Monoclinic Li3Al2GaO6 from first principles

This crystal was built from LiAlO2 (R-3m) by replacing 33.3% of the Al by Ga in an ordered pattern.

Structure relaxed by PBE in our DFT code. Also run on that structure: G0W0@PBE (VASP). Relaxed separately: the machine-learned potential MACE-MPA-0.

Computing times, on virtual CPUs of a shared Intel Xeon (Granite Rapids) server
Method | k-points | One run
PBE (our DFT code) | 6×6×5 | 55 s on 1 CPU
r2SCAN+D3(BJ)-ATM (our DFT code) | 6×6×5 | 29 s on 1 CPU
PBE0@PBE (GPAW) | 3×3×3 | not given
G0W0@PBE (VASP) | 3×3×2 | not given
MACE-MPA-0 | n/a | under 1 s on 1 CPU
One run is the wall time to compute the 12-atom cell from scratch, at fixed geometry with those k-points, plus any analysis of its bands, orbitals and charges, which differs between methods.

The G0W0@PBE k-mesh misses a band edge, which was reached by a step of 0.08 eV along the PBE bands.

The crystal is monoclinic (C2/m). Its primitive cell in extended XYZ format, in Å:
12
Lattice="-0.0002 -4.9666 0 0.0002 -2.4833 4.3012 -4.8171 -0.828 -1.4341" pbc="T T T"
Li 0 -7.44 4.295
Li 0 -2.493 1.44
Li 0 -4.967 2.867
O -1.359 -3.285 2.82
O -1.359 -3.365 -0.001
O -1.353 -5.767 1.482
O -3.458 -2.51 1.481
O -3.464 -4.995 2.819
O -3.458 -4.913 0
Ga -2.409 -1.656 0
Al -2.409 -4.139 1.434
Al -2.409 -6.622 2.867

Property | Method and value
Band gap (eV) | PBE gives 4.96, G0W0@PBE gives 7.47
Formation energy (eV/atom) | PBE gives −2.444, MACE-MPA-0 gives −2.601
Volume per atom (Å³) | PBE gives 8.58, MACE-MPA-0 gives 8.58
Bulk modulus (GPa) | PBE gives 135, MACE-MPA-0 gives 151
Harmonic-mean electron mass (m_e) | PBE gives 0.503
Harmonic-mean hole mass (m_e) | PBE gives 1.37

In PBE the gap is indirect; the valence edge is mainly O p.

At 0 K, PBE finds no imaginary vibration at the zone centre. Its PBE energy of mixing from LiAlO2 and LiGaO2 in the R-3m structure is +8 meV/atom.